Relaxed structures: InGaPSb

In InGaPSb, one Ga atom in 7 was replaced by Zn or Cd. All runs used one cell of 28 atoms, in which the atoms and the lattice relaxed.

Zn substituting for Ga in InGaPSb (R3m), 1 in 7, relaxed in PBE (VASP):
{"group": "R3", "cell": {"a": 11.216, "c": 21.611}, "sites": [["Ga", "9b", 0.0452, 0.2391, 0.6743], ["Ga", "9b", 0.1453, 0.7178, 0.0072], ["In", "3a", 0, 0, 0.4896], ["In", "9b", 0.0487, 0.2417, 0.1555], ["In", "9b", 0.1454, 0.7111, 0.4888], ["P", "3a", 0, 0, 0.3707], ["P", "9b", 0.0477, 0.2394, 0.0373], ["P", "9b", 0.1407, 0.7123, 0.3702], ["Sb", "3a", 0, 0, 0.8855], ["Sb", "9b", 0.0516, 0.24, 0.5493], ["Sb", "9b", 0.1436, 0.7143, 0.8818], ["Zn", "3a", 0, 0, 0.0105]]}

Cd substituting for Ga in InGaPSb (R3m), 1 in 7, relaxed in PBE (VASP):
{"group": "R3", "cell": {"a": 11.284, "c": 21.666}, "sites": [["Cd", "3a", 0, 0, 0.0107], ["Ga", "9b", 0.041, 0.2353, 0.6751], ["Ga", "9b", 0.1473, 0.7162, 0.0067], ["In", "3a", 0, 0, 0.4901], ["In", "9b", 0.0507, 0.2454, 0.1566], ["In", "9b", 0.1426, 0.7117, 0.488], ["P", "3a", 0, 0, 0.371], ["P", "9b", 0.0507, 0.2526, 0.0388], ["P", "9b", 0.1381, 0.7099, 0.3697], ["Sb", "3a", 0, 0, 0.8796], ["Sb", "9b", 0.0531, 0.2396, 0.5503], ["Sb", "9b", 0.1452, 0.7154, 0.8811]]}
